Relaxed structures: YNi2B2C

The amount of Mn in YNi2B2C was varied, by putting it in place of one Ni atom in cells of 30 and 12 atoms. In each cell the atoms and the lattice relaxed.

Mn substituting for Ni in YNi2B2C (I4/mmm), 10% Mn, relaxed in PBE (VASP):
{"group": "I-4", "cell": {"a": 7.905, "c": 10.482}, "sites": [["B", "4f", 0, 0.5, 0.6071], ["B", "8g", 0.0949, 0.811, 0.3888], ["B", "8g", 0.0997, 0.7964, 0.1034], ["C", "2d", 0, 0.5, 0.75], ["C", "8g", 0.1017, 0.7966, 0.2456], ["Mn", "2b", 0, 0, 0.5], ["Ni", "2a", 0, 0, 0], ["Ni", "8g", 0.0993, 0.3019, 0.5019], ["Ni", "8g", 0.1039, 0.3019, 0.0005], ["Y", "2c", 0, 0.5, 0.25], ["Y", "8g", 0.0984, 0.8019, 0.7502]]}

Mn substituting for Ni in YNi2B2C (I4/mmm), 25% Mn, spin-polarized, relaxed in PBE (VASP):
12
Lattice="3.5429 -3.5429 0 -3.5428 -3.5428 0 -1.7715 1.7715 -5.2858" pbc="T T T"
B 1.775 -1.807 -3.79
B -1.775 -1.736 -3.79
Ni -1.771 -3.543 -2.643
Ni -3.543 -1.771 -2.643
Ni 0 -1.771 -2.643
Mn -1.771 0 -2.643
B 0.036 -3.546 -1.496
B -0.036 0.004 -1.496
C -0.019 -3.562 0
C -3.523 -3.523 0
Y -1.763 -1.763 0
Y 1.763 -1.78 0
